Relaxed structures from a DFT study of Hf on B's site in BN (F-43m)

They can include metastable forms and reference structures, such as a clean host or a free molecule. Learned potentials proposed many of the starting structures, and made any amorphous part.

A periodic cell (B63HfN64, atomic moments summing to 0.7 μB), relaxed in HSE06:
128
Lattice="-7.2194 0 7.2194 0 7.2194 7.2194 -7.2194 7.2194 0" pbc="T T T"
B -1.804 3.606 1.805
N -2.704 2.703 2.702
N -4.509 4.511 2.703
N -6.312 6.324 2.705
N -8.11 8.117 2.713
B -3.607 0 3.608
B -7.218 3.62 3.597
B -3.607 3.607 3.607
B -9.024 5.416 3.615
B -5.409 5.413 3.609
B -7.213 7.219 3.615
B -9.022 9.023 3.613
N -4.509 2.704 4.507
N -6.311 4.512 4.509
N -2.705 4.51 4.506
N -8.116 6.317 4.512
N -4.51 6.314 4.508
N -9.921 8.123 4.51
N -6.311 8.124 4.512
N -8.12 9.926 4.509
B -9.03 3.629 5.402
B -5.408 3.607 5.408
B -10.819 5.416 5.41
B -7.214 5.414 5.413
B -3.609 5.412 5.409
B -9.019 7.221 5.413
B -5.412 7.218 5.412
B -10.82 9.023 5.411
B -7.216 9.026 5.413
B -9.021 10.826 5.412
N -6.321 2.696 6.32
N -8.118 4.511 6.313
N -4.511 4.512 6.309
N -9.919 6.317 6.315
N -6.314 6.317 6.313
N -2.708 6.322 6.309
N -11.718 8.118 6.32
N -8.117 8.123 6.314
N -4.513 8.124 6.309
N -9.921 9.926 6.311
N -6.313 9.927 6.312
N -8.118 11.722 6.312
Hf -7.215 0.194 7.233
B -10.836 3.62 7.215
B -7.215 3.608 7.217
B -3.597 3.62 7.218
B -9.02 5.414 7.219
B -5.412 5.414 7.215
B -10.818 7.219 7.219
B -7.216 7.22 7.217
B -3.614 7.217 7.213
B -9.019 9.026 7.217
B -5.413 9.025 7.217
B -7.217 10.827 7.216
B -9.049 12.589 7.238
B -12.546 9.084 7.253
N -8.11 2.693 8.11
N -9.922 4.511 8.12
N -6.314 4.511 8.117
N -11.724 6.324 8.119
N -8.118 6.317 8.117
N -4.514 6.316 8.115
N -9.919 8.125 8.12
N -6.315 8.122 8.116
N -2.715 8.118 8.108
N -8.119 9.927 8.118
N -4.511 9.926 8.118
N -11.679 9.975 8.123
N -9.951 11.711 8.117
N -6.315 11.722 8.116
N -8.275 13.351 8.268
N -13.276 8.352 8.368
B -5.401 3.631 9.032
B -10.824 5.413 9.023
B -7.218 5.414 9.021
B -3.614 5.416 9.025
B -9.02 7.219 9.021
B -5.413 7.221 9.02
B -10.805 9.036 9.032
B -7.216 9.026 9.02
B -3.613 9.022 9.022
B -9.022 10.829 9.023
B -5.413 10.826 9.021
B -7.239 12.589 9.047
B -12.556 7.248 9.094
B -14.397 9.083 9.106
B -9.052 14.402 9.051
N -8.121 4.51 9.92
N -9.922 6.314 9.92
N -6.316 6.317 9.918
N -8.122 8.124 9.918
N -4.511 8.123 9.92
N -9.921 9.937 9.921
N -6.313 9.926 9.92
N -11.727 11.74 9.925
N -8.117 11.712 9.949
N -11.68 8.128 9.969
N -13.528 9.974 9.97
N -9.952 13.539 9.95
B -9.023 5.412 10.823
B -5.409 5.416 10.82
B -10.825 7.221 10.827
B -7.22 7.218 10.819
B -12.62 9.036 10.848
B -9.03 9.035 10.808
B -5.411 9.023 10.82
B -14.434 10.839 10.837
B -10.826 10.838 10.827
N -8.122 6.321 11.721
N -9.968 8.127 11.682
N -6.321 8.119 11.716
N -11.729 9.936 11.73
N -8.123 9.973 11.681
N -13.534 11.712 11.701
N -9.925 11.739 11.727
N -11.702 13.54 11.701
B -7.254 9.079 12.55
B -9.09 7.246 12.56
B -10.845 9.035 12.622
B -12.629 10.829 12.63
B -14.414 12.59 12.604
B -12.603 14.403 12.601
N -8.36 8.338 13.284
N -13.387 13.358 13.381
N -9.969 9.972 13.528
N -11.703 11.713 13.533
B -9.102 9.079 14.397
B -12.606 12.591 14.412

A periodic cell (B63HfN64, charge +1), relaxed in DD-RSH-CAM:
128
Lattice="-7.2194 0 7.2194 0 7.2194 7.2194 -7.2194 7.2194 0" pbc="T T T"
B -3.61 3.609 0.001
Hf -7.219 7.219 0.029
B -3.616 1.808 1.809
B -5.411 3.603 1.809
B -1.81 3.614 1.809
B -3.605 5.41 1.809
N -2.708 2.706 2.705
N -4.512 4.511 2.705
N -6.322 6.32 2.706
N -8.117 8.116 2.705
B -3.611 0 3.611
B -5.411 1.808 3.603
B -1.81 1.808 3.614
B -7.219 3.608 3.61
B -3.61 3.609 3.609
B -0.001 3.61 3.611
B -9.03 5.408 3.626
B -5.41 5.409 3.615
B -1.81 5.409 3.603
B -7.22 7.218 3.619
B -3.609 7.218 3.611
B -5.41 9.029 3.626
N -4.512 2.707 4.508
N -6.316 4.512 4.51
N -2.708 4.51 4.509
N -8.123 6.316 4.512
N -4.514 6.314 4.51
N -9.926 8.123 4.51
N -6.317 8.121 4.512
N -8.124 9.924 4.51
B -3.604 1.809 5.409
B -9.028 3.622 5.41
B -5.41 3.615 5.41
B -1.81 3.603 5.41
B -10.816 5.41 5.41
B -7.218 5.415 5.416
B -3.616 5.408 5.409
B -9.023 7.221 5.416
B -5.417 7.216 5.416
B -7.222 9.021 5.416
B -3.624 9.027 5.41
B -5.411 10.814 5.41
N -6.319 2.71 6.317
N -8.122 4.513 6.314
N -4.514 4.512 6.312
N -9.925 6.316 6.314
N -6.318 6.316 6.315
N -2.712 6.318 6.316
N -11.728 8.12 6.317
N -8.122 8.12 6.315
N -4.515 8.121 6.314
N -9.926 9.924 6.312
N -6.318 9.923 6.315
N -8.12 11.727 6.317
B -7.218 3.619 7.219
B -3.61 3.609 7.218
B -9.023 5.416 7.221
B -5.417 5.415 7.217
B -10.819 7.22 7.218
B -7.22 7.218 7.219
B -3.62 7.217 7.218
B -9.023 9.022 7.217
B -5.417 9.021 7.221
B -12.571 9.087 7.239
B -7.221 10.818 7.218
B -9.089 12.569 7.238
N -8.118 2.709 8.116
N -9.926 4.512 8.121
N -6.316 4.513 8.12
N -11.729 6.32 8.116
N -8.122 6.316 8.119
N -4.515 6.315 8.12
N -9.925 8.122 8.12
N -6.318 8.12 8.119
N -2.711 8.117 8.116
N -8.123 9.923 8.12
N -4.513 9.925 8.121
N -11.697 9.96 8.122
N -9.961 11.696 8.122
N -6.322 11.728 8.116
N -13.34 8.317 8.309
N -8.321 13.338 8.309
B -5.409 3.624 9.03
B -7.222 5.415 9.022
B -3.626 5.408 9.03
B -9.023 7.217 9.022
B -5.417 7.22 9.022
B -10.814 9.029 9.03
B -7.218 9.021 9.022
B -9.03 10.812 9.03
B -12.568 7.242 9.087
B -14.415 9.089 9.087
B -7.244 12.568 9.086
B -9.09 14.414 9.087
N -8.124 4.512 9.923
N -9.926 6.314 9.923
N -6.317 6.316 9.922
N -8.123 8.121 9.922
N -4.513 8.123 9.923
N -9.926 9.925 9.926
N -6.315 9.925 9.923
N -11.733 11.731 9.926
N -11.697 8.123 9.959
N -13.536 9.96 9.959
N -8.124 11.697 9.959
N -9.961 13.533 9.959
B -5.411 5.41 10.816
B -7.22 7.218 10.818
B -9.029 9.028 10.816
B -10.83 10.828 10.83
N -8.121 6.317 11.723
N -9.957 8.122 11.699
N -6.319 8.12 11.723
N -11.732 9.926 11.731
N -8.123 9.956 11.699
N -13.536 11.701 11.7
N -9.928 11.73 11.731
N -11.702 13.535 11.699
B -9.082 7.238 12.573
B -7.24 9.081 12.573
B -14.42 12.576 12.573
B -12.577 14.419 12.573
N -8.3 8.297 13.349
N -13.359 13.359 13.349
N -9.957 9.956 13.534
N -11.702 11.701 13.534
B -9.084 9.082 14.415
B -12.575 12.574 14.416

A periodic cell (B63HfN64, charge -1), relaxed in DD-RSH-CAM:
128
Lattice="-7.2194 0 7.2194 0 7.2194 7.2194 -7.2194 7.2194 0" pbc="T T T"
B -1.804 3.599 1.805
B -7.19 9.07 1.898
N -2.706 2.698 2.703
N -4.509 4.509 2.702
N -6.31 6.326 2.706
N -8.11 8.12 2.733
B -3.607 3.603 3.607
B -9.024 5.42 3.609
B -5.411 5.413 3.607
B -7.217 7.22 3.619
B -9.021 9.016 3.621
N -4.509 2.698 4.506
N -6.311 4.509 4.509
N -2.706 4.508 4.506
N -8.116 6.314 4.514
N -4.511 6.313 4.508
N -9.921 8.12 4.511
N -6.309 8.123 4.515
N -8.119 9.926 4.513
B -5.408 3.6 5.409
B -10.825 5.419 5.409
B -7.216 5.41 5.412
B -3.608 5.412 5.411
B -9.021 7.219 5.412
B -5.412 7.217 5.413
B -10.814 9.017 5.411
B -7.216 9.025 5.414
B -9.02 10.824 5.415
B -7.193 12.591 5.401
N -6.32 2.69 6.319
N -8.119 4.507 6.312
N -4.512 4.509 6.309
N -9.918 6.314 6.315
N -6.315 6.313 6.313
N -2.71 6.322 6.307
N -11.702 8.119 6.32
N -8.117 8.121 6.315
N -4.516 8.123 6.308
N -9.919 9.926 6.312
N -6.312 9.926 6.312
N -8.12 11.714 6.311
Hf -7.206 0.297 7.224
B -7.217 3.599 7.219
B -9.021 5.41 7.218
B -5.411 5.41 7.216
B -10.815 7.219 7.218
B -7.216 7.218 7.217
B -3.618 7.217 7.217
B -9.019 9.026 7.218
B -5.414 9.025 7.216
B -12.532 9.075 7.249
B -1.892 9.066 7.187
B -10.811 10.843 7.221
B -7.216 10.827 7.216
B -9.03 12.594 7.239
B -5.403 12.593 7.193
N -8.112 2.689 8.111
N -9.923 4.508 8.119
N -6.313 4.506 8.118
N -11.723 6.324 8.121
N -8.118 6.313 8.116
N -4.516 6.314 8.115
N -9.916 8.123 8.122
N -6.317 8.12 8.115
N -2.734 8.119 8.108
N -8.12 9.926 8.118
N -4.514 9.925 8.117
N -11.671 9.977 8.123
N -9.946 11.718 8.116
N -6.313 11.714 8.117
N -8.241 13.349 8.235
N -13.255 8.372 8.39
B -10.825 5.412 9.022
B -7.218 5.409 9.022
B -3.609 5.42 9.026
B -9.021 7.217 9.021
B -5.412 7.218 9.022
B -10.804 9.038 9.033
B -7.218 9.025 9.02
B -3.619 9.015 9.021
B -12.617 10.846 9.035
B -9.021 10.835 9.021
B -5.415 10.824 9.019
B -7.239 12.595 9.028
B -9.008 14.414 9.008
B -12.557 7.25 9.093
N -8.121 4.508 9.92
N -9.923 6.313 9.92
N -6.317 6.313 9.917
N -8.124 8.123 9.915
N -4.512 8.12 9.919
N -9.92 9.939 9.92
N -6.314 9.926 9.918
N -11.725 11.741 9.925
N -8.116 11.718 9.944
N -9.944 13.543 9.943
N -11.677 8.127 9.972
N -13.529 9.976 9.977
B -9.022 5.411 10.824
B -5.408 5.418 10.825
B -10.825 7.222 10.828
B -7.218 7.216 10.816
B -12.62 9.037 10.849
B -9.031 9.037 10.806
B -5.411 9.016 10.815
B -14.431 10.84 10.841
B -10.826 10.84 10.828
B -7.221 10.843 10.812
B -10.825 14.434 10.826
N -8.125 6.32 11.72
N -9.97 8.127 11.679
N -6.323 8.118 11.701
N -11.73 9.937 11.731
N -8.123 9.975 11.673
N -13.534 11.716 11.703
N -9.925 11.741 11.725
N -11.709 13.542 11.708
B -7.251 9.072 12.537
B -9.09 7.247 12.561
B -10.846 9.036 12.622
B -12.63 10.834 12.631
B -9.032 10.846 12.619
B -12.638 14.407 12.637
N -8.382 8.359 13.263
N -13.414 13.346 13.408
N -9.975 9.974 13.529
N -11.705 11.716 13.534
B -10.84 10.841 14.431

A periodic cell (B63HfN64, atomic moments summing to 0.7 μB), relaxed in DD-RSH-CAM:
128
Lattice="-7.2194 0 7.2194 0 7.2194 7.2194 -7.2194 7.2194 0" pbc="T T T"
B -1.808 3.603 1.807
B -3.606 5.407 1.806
N -2.707 2.697 2.703
N -4.514 4.506 2.704
N -6.316 6.319 2.707
N -8.115 8.112 2.714
B -3.61 3.603 3.609
B -5.413 5.408 3.612
B -1.807 5.407 3.605
B -7.218 7.213 3.617
B -3.609 7.218 3.61
B -9.026 9.018 3.617
B -5.404 9.031 3.629
B -7.216 10.833 3.619
N -4.513 2.698 4.51
N -6.317 4.507 4.51
N -2.708 4.506 4.509
N -8.122 6.311 4.513
N -4.513 6.311 4.51
N -9.926 8.116 4.511
N -6.314 8.12 4.513
N -8.122 9.922 4.511
B -5.412 3.605 5.41
B -7.219 5.41 5.415
B -3.614 5.407 5.413
B -9.023 7.215 5.416
B -5.417 7.213 5.415
B -10.823 9.018 5.413
B -7.22 9.02 5.416
B -3.629 9.03 5.404
B -9.025 10.819 5.415
B -5.413 10.824 5.412
N -6.324 2.693 6.321
N -8.123 4.506 6.314
N -4.515 4.506 6.313
N -9.925 6.311 6.315
N -6.319 6.311 6.315
N -2.712 6.316 6.313
N -11.722 8.113 6.321
N -8.121 8.117 6.316
N -4.517 8.119 6.31
N -9.926 9.921 6.314
N -6.316 9.922 6.312
N -8.122 11.718 6.316
Hf -7.212 0.186 7.234
B -7.219 3.604 7.218
B -9.024 5.41 7.22
B -5.416 5.41 7.218
B -10.822 7.214 7.222
B -7.22 7.215 7.219
B -3.619 7.213 7.216
B -9.023 9.021 7.219
B -5.418 9.02 7.218
B -10.821 10.834 7.222
B -7.221 10.821 7.218
B -3.619 10.833 7.215
B -9.055 12.583 7.244
B -12.553 9.079 7.256
N -8.114 2.69 8.112
N -9.926 4.505 8.119
N -6.316 4.506 8.121
N -11.728 6.318 8.122
N -8.122 6.311 8.119
N -4.516 6.311 8.119
N -9.924 8.121 8.123
N -6.319 8.117 8.117
N -2.718 8.112 8.111
N -8.124 9.922 8.121
N -4.515 9.921 8.118
N -11.685 9.969 8.124
N -9.955 11.705 8.12
N -6.32 11.719 8.116
N -8.285 13.345 8.277
N -13.284 8.342 8.365
B -7.222 5.409 9.022
B -9.024 7.214 9.023
B -5.418 7.215 9.022
B -10.81 9.031 9.034
B -7.22 9.02 9.021
B -3.618 9.018 9.024
B -12.623 10.843 9.035
B -9.028 10.822 9.027
B -5.417 10.82 9.022
B -10.838 12.628 9.029
B -12.561 7.245 9.095
B -14.4 9.077 9.105
B -7.246 12.582 9.052
B -9.06 14.393 9.056
N -8.123 4.505 9.922
N -9.926 6.31 9.923
N -6.318 6.31 9.921
N -8.126 8.12 9.92
N -4.515 8.116 9.922
N -9.926 9.93 9.924
N -6.319 9.922 9.922
N -11.731 11.733 9.927
N -11.685 8.122 9.971
N -13.533 9.967 9.971
N -8.122 11.704 9.952
N -9.957 13.533 9.954
B -7.223 7.213 10.82
B -9.035 9.03 10.81
B -5.415 9.018 10.821
B -10.83 10.831 10.829
B -7.224 10.833 10.821
B -12.631 12.628 10.823
B -9.03 12.628 10.837
B -10.831 14.431 10.829
N -8.125 6.316 11.723
N -9.971 8.122 11.686
N -6.324 8.113 11.718
N -11.734 9.93 11.732
N -8.127 9.965 11.685
N -13.538 11.706 11.703
N -9.929 11.732 11.729
N -11.705 13.534 11.702
B -9.094 7.242 12.563
B -7.258 9.074 12.554
B -9.035 10.843 12.624
B -14.415 12.586 12.605
B -10.824 12.628 12.63
B -12.604 14.394 12.601
N -8.361 8.33 13.289
N -13.388 13.355 13.379
N -9.971 9.965 13.53
N -11.706 11.706 13.536
B -9.103 9.074 14.398
B -12.608 12.586 14.411

A periodic cell (B63HfN64, charge -3, atomic moments summing to 1.2 μB), relaxed in DD-RSH-CAM:
128
Lattice="-7.2194 0 7.2194 0 7.2194 7.2194 -7.2194 7.2194 0" pbc="T T T"
B -1.805 3.608 1.808
B -3.612 5.41 1.808
B -5.385 7.246 1.864
B -7.198 9.046 1.863
N -2.71 2.7 2.708
N -4.517 4.506 2.709
N -6.319 6.318 2.721
N -8.117 8.118 2.723
B -3.612 3.604 3.613
B -5.422 5.412 3.616
B -1.809 5.408 3.615
B -7.222 7.219 3.618
B -9.021 9.012 3.618
B -5.409 9.03 3.621
B -7.215 10.827 3.611
N -4.518 2.698 4.517
N -6.319 4.509 4.513
N -2.712 4.506 4.515
N -8.123 6.314 4.515
N -4.516 6.313 4.513
N -9.926 8.118 4.513
N -6.315 8.123 4.515
N -8.124 9.922 4.514
B -5.419 3.611 5.422
B -7.222 5.409 5.415
B -3.617 5.411 5.424
B -9.026 7.218 5.415
B -5.415 7.22 5.415
B -1.876 7.251 5.376
B -10.824 9.015 5.422
B -7.22 9.022 5.415
B -3.622 9.031 5.41
B -9.025 10.821 5.424
B -7.193 12.563 5.385
N -6.332 2.711 6.325
N -8.127 4.514 6.317
N -4.516 4.509 6.316
N -9.924 6.311 6.318
N -6.319 6.315 6.317
N -2.726 6.319 6.316
N -11.72 8.107 6.327
N -8.122 8.119 6.318
N -4.518 8.123 6.313
N -9.927 9.921 6.317
N -6.315 9.921 6.314
N -8.12 11.709 6.317
Hf -7.122 0.133 7.083
B -7.228 3.614 7.228
B -9.028 5.408 7.223
B -5.414 5.407 7.223
B -10.824 7.213 7.227
B -7.22 7.218 7.222
B -3.619 7.22 7.224
B -9.028 9.022 7.222
B -5.415 9.021 7.221
B -1.869 9.054 7.202
B -10.821 10.838 7.226
B -7.219 10.821 7.223
B -9.033 12.616 7.247
B -5.387 12.569 7.2
B -12.581 9.066 7.272
N -8.123 2.708 8.121
N -9.93 4.509 8.125
N -6.319 4.512 8.125
N -11.731 6.315 8.122
N -8.123 6.314 8.122
N -4.518 6.314 8.122
N -9.925 8.119 8.125
N -6.32 8.118 8.121
N -2.727 8.118 8.116
N -8.124 9.92 8.123
N -4.516 9.921 8.123
N -11.687 9.968 8.125
N -9.949 11.71 8.117
N -6.318 11.709 8.119
N -8.259 13.378 8.258
N -13.319 8.336 8.369
B -7.223 5.407 9.029
B -9.029 7.216 9.029
B -5.414 7.218 9.028
B -10.817 9.031 9.035
B -7.221 9.021 9.028
B -3.618 9.01 9.024
B -12.625 10.842 9.036
B -9.026 10.833 9.026
B -5.422 10.82 9.026
B -10.827 12.63 9.025
B -7.243 12.622 9.028
B -9.015 14.42 9.017
N -8.127 4.51 9.927
N -9.929 6.311 9.926
N -6.32 6.312 9.925
N -8.127 8.119 9.924
N -4.516 8.117 9.928
N -9.925 9.932 9.922
N -6.32 9.92 9.928
N -11.727 11.735 9.923
N -8.12 11.712 9.945
N -9.945 13.536 9.945
N -11.693 8.122 9.963
N -13.535 9.966 9.967
B -10.834 7.225 10.828
B -7.226 7.213 10.831
B -9.037 9.03 10.814
B -5.418 9.015 10.83
B -10.828 10.834 10.828
B -7.228 10.842 10.82
B -12.629 12.621 10.818
B -9.025 12.631 10.827
B -10.818 14.43 10.822
N -8.127 6.314 11.734
N -9.972 8.123 11.683
N -6.331 8.108 11.733
N -11.731 9.929 11.729
N -8.13 9.972 11.682
N -13.536 11.692 11.688
N -9.925 11.734 11.726
N -11.692 13.529 11.692
B -7.279 9.085 12.574
B -12.627 10.821 12.63
B -9.038 10.845 12.63
B -10.817 12.619 12.632
B -12.583 14.383 12.594
N -8.395 8.356 13.304
N -13.326 13.27 13.331
N -9.973 9.974 13.536
N -11.689 11.691 13.538
B -10.831 10.831 14.434

A periodic cell (B63HfN64, charge -2, atomic moments summing to 0.4 μB), relaxed in DD-RSH-CAM:
128
Lattice="-7.2194 0 7.2194 0 7.2194 7.2194 -7.2194 7.2194 0" pbc="T T T"
B -1.803 3.599 1.806
B -7.191 9.069 1.89
N -2.706 2.698 2.703
N -4.511 4.508 2.702
N -6.31 6.324 2.713
N -8.11 8.121 2.73
B -3.608 3.601 3.606
B -9.022 5.421 3.607
B -5.413 5.418 3.611
B -7.216 7.216 3.619
B -9.018 9.017 3.619
N -4.51 2.697 4.505
N -6.313 4.507 4.509
N -2.708 4.506 4.506
N -8.118 6.314 4.513
N -4.511 6.312 4.508
N -9.921 8.12 4.51
N -6.309 8.124 4.515
N -8.119 9.926 4.512
B -5.409 3.595 5.41
B -10.824 5.417 5.41
B -7.215 5.412 5.41
B -3.612 5.416 5.414
B -9.022 7.217 5.411
B -5.411 7.215 5.41
B -10.817 9.02 5.412
B -7.215 9.027 5.413
B -9.02 10.821 5.416
B -7.196 12.597 5.402
N -6.323 2.692 6.319
N -8.119 4.509 6.312
N -4.513 4.507 6.309
N -9.917 6.314 6.314
N -6.315 6.314 6.313
N -2.719 6.321 6.308
N -11.703 8.117 6.319
N -8.117 8.121 6.314
N -4.516 8.124 6.307
N -9.92 9.926 6.311
N -6.312 9.927 6.311
N -8.12 11.714 6.311
Hf -7.175 0.281 7.208
B -7.221 3.598 7.221
B -9.021 5.411 7.219
B -5.409 5.412 7.216
B -10.816 7.214 7.221
B -7.217 7.217 7.217
B -3.618 7.215 7.216
B -9.02 9.03 7.219
B -5.412 9.027 7.216
B -12.529 9.089 7.25
B -1.881 9.062 7.191
B -10.813 10.84 7.221
B -7.217 10.826 7.216
B -9.029 12.61 7.238
B -5.407 12.602 7.198
N -8.114 2.693 8.115
N -9.923 4.507 8.12
N -6.314 4.508 8.118
N -11.719 6.323 8.121
N -8.119 6.314 8.116
N -4.516 6.313 8.116
N -9.917 8.124 8.122
N -6.317 8.12 8.115
N -2.733 8.12 8.108
N -8.12 9.926 8.118
N -4.514 9.925 8.117
N -11.671 9.98 8.125
N -9.945 11.716 8.114
N -6.315 11.715 8.116
N -8.249 13.362 8.235
N -13.251 8.38 8.393
B -10.824 5.415 9.022
B -7.219 5.41 9.023
B -3.607 5.42 9.024
B -9.025 7.215 9.022
B -5.412 7.216 9.022
B -10.807 9.04 9.036
B -7.219 9.028 9.021
B -3.619 9.016 9.02
B -12.617 10.843 9.037
B -9.021 10.834 9.021
B -5.419 10.823 9.018
B -7.237 12.616 9.021
B -9.013 14.412 9.01
B -12.572 7.24 9.086
N -8.122 4.508 9.92
N -9.923 6.312 9.92
N -6.317 6.313 9.917
N -8.125 8.123 9.915
N -4.513 8.12 9.919
N -9.919 9.938 9.921
N -6.316 9.926 9.918
N -11.724 11.742 9.925
N -8.115 11.719 9.941
N -9.943 13.543 9.942
N -11.679 8.125 9.973
N -13.529 9.976 9.977
B -9.022 5.414 10.825
B -5.408 5.418 10.824
B -10.826 7.218 10.828
B -7.222 7.212 10.818
B -12.617 9.038 10.846
B -9.032 9.037 10.81
B -5.413 9.02 10.816
B -14.431 10.838 10.84
B -10.825 10.836 10.828
B -7.224 10.842 10.812
B -10.823 14.432 10.824
N -8.126 6.317 11.718
N -9.968 8.123 11.679
N -6.326 8.118 11.704
N -11.729 9.936 11.732
N -8.125 9.975 11.675
N -13.536 11.713 11.702
N -9.925 11.74 11.725
N -11.704 13.541 11.704
B -7.261 9.076 12.543
B -9.085 7.238 12.575
B -10.84 9.036 12.622
B -12.629 10.833 12.632
B -9.033 10.843 12.622
B -12.629 14.396 12.627
N -8.387 8.356 13.274
N -13.398 13.339 13.392
N -9.973 9.975 13.531
N -11.703 11.714 13.536
B -10.839 10.839 14.431

A periodic cell (B63HfN64, charge -1, atomic moments summing to 1.2 μB), relaxed in DD-RSH-CAM:
128
Lattice="-7.2194 0 7.2194 0 7.2194 7.2194 -7.2194 7.2194 0" pbc="T T T"
B -1.809 3.604 1.809
B -3.614 5.41 1.809
B -5.378 7.245 1.875
B -7.192 9.061 1.875
N -2.712 2.7 2.709
N -4.519 4.506 2.709
N -6.319 6.32 2.722
N -8.117 8.119 2.721
B -3.614 3.604 3.613
B -5.422 5.414 3.617
B -1.809 5.41 3.614
B -7.221 7.217 3.616
B -3.611 7.222 3.613
B -9.023 9.016 3.617
B -5.407 9.031 3.623
B -7.216 10.828 3.613
N -4.521 2.698 4.517
N -6.32 4.508 4.515
N -2.713 4.505 4.514
N -8.125 6.314 4.515
N -4.516 6.312 4.513
N -9.93 8.118 4.515
N -6.316 8.122 4.516
N -8.126 9.921 4.514
B -5.42 3.605 5.418
B -7.223 5.412 5.416
B -3.619 5.413 5.42
B -9.027 7.216 5.416
B -5.416 7.218 5.415
B -1.873 7.244 5.38
B -10.833 9.018 5.418
B -7.22 9.022 5.415
B -3.621 9.03 5.409
B -9.025 10.819 5.42
B -5.408 10.817 5.409
B -7.194 12.565 5.38
N -6.333 2.699 6.332
N -8.126 4.513 6.318
N -4.519 4.508 6.316
N -9.927 6.312 6.318
N -6.32 6.315 6.317
N -2.725 6.317 6.315
N -11.738 8.106 6.332
N -8.123 8.118 6.318
N -4.518 8.122 6.314
N -9.93 9.92 6.317
N -6.316 9.921 6.313
N -8.121 11.712 6.316
Hf -7.077 0.149 7.101
B -7.229 3.608 7.229
B -9.029 5.41 7.224
B -5.416 5.412 7.222
B -10.831 7.21 7.23
B -7.222 7.216 7.221
B -3.617 7.216 7.22
B -9.027 9.022 7.222
B -5.416 9.022 7.22
B -1.874 9.056 7.191
B -10.818 10.84 7.228
B -7.222 10.821 7.22
B -3.612 10.828 7.215
B -9.034 12.623 7.245
B -5.384 12.564 7.192
B -12.569 9.088 7.291
N -8.122 2.702 8.122
N -9.93 4.508 8.126
N -6.32 4.512 8.124
N -11.736 6.315 8.122
N -8.125 6.314 8.122
N -4.518 6.314 8.121
N -9.926 8.118 8.124
N -6.321 8.117 8.12
N -2.725 8.119 8.115
N -8.125 9.92 8.121
N -4.516 9.921 8.122
N -11.682 9.975 8.129
N -9.945 11.712 8.116
N -6.32 11.712 8.116
N -8.259 13.397 8.245
N -13.306 8.352 8.389
B -7.225 5.41 9.027
B -9.029 7.214 9.027
B -5.417 7.216 9.025
B -10.814 9.031 9.038
B -7.223 9.021 9.025
B -3.617 9.015 9.023
B -12.627 10.844 9.038
B -9.025 10.831 9.024
B -5.423 10.821 9.023
B -10.827 12.632 9.023
B -7.247 12.627 9.026
B -9.03 14.411 9.027
N -8.128 4.509 9.927
N -9.929 6.31 9.927
N -6.32 6.311 9.923
N -8.127 8.118 9.923
N -4.518 8.119 9.926
N -9.923 9.931 9.923
N -6.32 9.921 9.927
N -11.726 11.734 9.923
N -8.119 11.714 9.94
N -9.944 13.539 9.941
N -11.687 8.12 9.969
N -13.537 9.971 9.97
B -7.23 7.209 10.829
B -9.037 9.03 10.816
B -5.42 9.018 10.83
B -10.827 10.831 10.828
B -7.228 10.84 10.817
B -12.628 12.621 10.815
B -9.024 12.633 10.825
B -10.818 14.43 10.818
N -8.125 6.313 11.732
N -9.967 8.12 11.688
N -6.333 8.106 11.731
N -11.73 9.927 11.729
N -8.131 9.971 11.684
N -13.537 11.691 11.689
N -9.924 11.733 11.724
N -11.687 13.527 11.685
B -7.293 9.077 12.574
B -9.037 10.843 12.629
B -10.815 12.62 12.629
B -12.582 14.367 12.576
N -8.385 8.335 13.318
N -13.323 13.272 13.318
N -9.969 9.969 13.536
N -11.69 11.69 13.536
